Computed properties of Hg3ZnSeTe3 (Pm)

The starting structure is that of HgTe (F-43m), with 1/4 of the Te replaced by Se and 1/4 of the Hg replaced by Zn in one ordered arrangement.

The DFT code relaxed the cell in r2SCAN, with the DFT code's soft PAW datasets, plane waves to 500 eV, Gaussian smearing of 0.1 eV. A copy was also relaxed with PBEsol, the machine-learned potential MACE-MPA-0 and the hybrid HSE06.

Computing times, on virtual CPUs of a shared AMD EPYC server
Method | k-points | One run
r2SCAN | 5×8×5 | 3.3 min on 1 CPU
PBEsol | 5×8×5 | 2.9 min on 1 CPU
r2SCAN+SOC | 5×8×5 | 2.4 min on 4 CPUs
HSE03 | 5×8×5 | 94 s on 8 CPUs
HSE06 | 5×8×5 | 98 s on 8 CPUs
MACE-MPA-0 | n/a | under 1 s on 1 CPU
One run is the wall time to compute the 8-atom cell from scratch, at fixed geometry with those k-points, plus any analysis of its bands, orbitals and charges, which differs between methods.

The crystal is monoclinic (Pm). Its primitive cell in JSON:
{"lattice_angstrom": [[7.8072, 0.0, 0.0026], [0.0, 4.5009, 0.0], [-2.5999, 0.0, 7.3202]], "species": ["Zn", "Se", "Te", "Te", "Te", "Hg", "Hg", "Hg"], "fractional": [[0.9895, 0.5, 0.4816], [0.8808, 0.5, 0.1408], [0.3541, 0.5, 0.619], [0.3757, 0.0, 0.1263], [0.8862, 0.0, 0.6136], [0.9933, 0.0, 0.0059], [0.5144, 0.5, 0.0037], [0.5059, 0.0, 0.509]]}

Zn has 1 Se at 2.50 and 3 Te at 2.69 to 2.71 Å.

At 0 K, r2SCAN finds no imaginary vibration at the zone centre.

Property | r2SCAN | PBEsol | MACE-MPA-0 | HSE06
Formation energy (eV/atom) | −0.292 | −0.214 | −0.263 | −0.363
Volume per atom (Å³) | 32.16 | 31.32 | 33.62 | 32.20
Bulk modulus (GPa) | n/a | n/a | 37 | n/a
Highest TO phonon at Γ (cm⁻¹) | 177 | 180 | 158 | n/a

It has no band gap in r2SCAN. It has none in HSE03 either.